Relaxed structures: CdSeO3

Shear strain was applied to CdSeO3 between [010] and [100]. The strain is the decrease of the right angle between them, in hundredths of a radian. Only the atoms relaxed in the strained cells.

CdSeO3 (Pnma), +1.12% shear strain between [010] and [100], relaxed in PBEsol (VASP):
{"group": "P2_1/c", "cell": {"a": 8.086, "b": 5.327, "c": 6.282, "beta": 90.64}, "sites": [["Cd", "2a", 0, 0, 0], ["Cd", "2b", 0.5, 0, 0], ["O", "4e", 0.0858, 0.1345, 0.3267], ["O", "4e", 0.2499, 0.702, 0.406], ["O", "4e", 0.4145, 0.1335, 0.3258], ["Se", "4e", 0.2514, 0.016, 0.4749]]}

CdSeO3 (Pnma), +2.25% shear strain between [010] and [100], relaxed in PBEsol (VASP):
{"group": "P2_1/c", "cell": {"a": 8.086, "b": 5.327, "c": 6.282, "beta": 91.29}, "sites": [["Cd", "2a", 0, 0, 0], ["Cd", "2b", 0.5, 0, 0], ["O", "4e", 0.086, 0.135, 0.3272], ["O", "4e", 0.2497, 0.702, 0.4061], ["O", "4e", 0.4146, 0.1328, 0.3253], ["Se", "4e", 0.2528, 0.0159, 0.4749]]}

CdSeO3 (Pnma), +3.38% shear strain between [010] and [100], relaxed in PBEsol (VASP):
{"group": "P2_1/c", "cell": {"a": 8.087, "b": 5.327, "c": 6.282, "beta": 91.94}, "sites": [["Cd", "2a", 0, 0, 0], ["Cd", "2b", 0.5, 0, 0], ["O", "4e", 0.0862, 0.1356, 0.3276], ["O", "4e", 0.2496, 0.702, 0.4059], ["O", "4e", 0.4147, 0.1324, 0.3249], ["Se", "4e", 0.2542, 0.0158, 0.4749]]}
